Computed properties of NbW2S3Te2Se (Cm)

NbW2S3Te2Se was modelled from NbW2S3Te3 (Cm; itself made from WS2 by substitution) by replacing 33.3% of the Te by Se in an ordered pattern.

Structure relaxed by r2SCAN+D3(BJ) in our DFT code. Also run on that structure: the hybrid HSE06+D3(BJ) (our DFT code). Relaxed separately: rVV10 (our DFT code).

Computing times, on virtual CPUs of a shared AMD EPYC server
Method | k-points | One run
r2SCAN+D3(BJ) (our DFT code) | 10×10×10 | 2.9 min on 4 CPUs
r2SCAN+D3(BJ) (VASP) | 10×10×10 | not given
rVV10 (our DFT code) | 10×10×10 | 4.2 min on 2 CPUs
r2SCAN+D3(BJ)-ATM (our DFT code) | 10×10×10 | 3 min on 2 CPUs
HSE06+D3(BJ) (our DFT code) | 10×10×10 | 2.4 min on 16 CPUs
HSEsol (our DFT code) | 10×10×10 | 2.8 min on 16 CPUs
One run is the wall time to compute the 9-atom cell from scratch, at fixed geometry with those k-points, plus any analysis of its bands, orbitals and charges, which differs between methods.

The formation energy's elemental references include the S8 molecule. HSE06+D3(BJ) tends to make a metal's bands too wide and its moments too large, so a GGA is often nearer to measurement. The density of states is a broadened average over interpolated bands, and can be 20% or more from the value at the Fermi level itself.

Property | r2SCAN+D3(BJ) | HSE06+D3(BJ) | rVV10
Formation energy (eV/atom) | −0.723 | n/a | −0.604
Volume per atom (Å³) | 21.49 | n/a | 22.34
Density of states within 0.4 eV of E_F (states/eV per atom) | 0.33 | 0.25 | 0.38

It has no band gap in r2SCAN+D3(BJ), and the states at the Fermi level are mainly Nb d and W d. It has none in HSE06+D3(BJ) or HSEsol either.

Its r2SCAN+D3(BJ) energy of mixing from NbW2S3Te3 and NbW2S3Se3 in the Cm structure is +5 meV/atom.

{"space_group": "Cm (No. 8)", "abc_angstrom": [13.246, 3.374, 10.219], "angles": [90, 122.12, 90], "sites": [["S", "2a", 0.8939, 0, 0.5373], ["S", "2a", 0.6827, 0, 0.5787], ["S", "2a", 0.5439, 0, 0.8567], ["Nb", "2a", 0.0005, 0, 0.9907], ["Se", "2a", 0.2284, 0, 0.199], ["Te", "2a", 0.9977, 0, 0.2617], ["Te", "2a", 0.308, 0, 0.9033], ["W", "2a", 0.6838, 0, 0.3466], ["W", "2a", 0.3359, 0, 0.6574]]}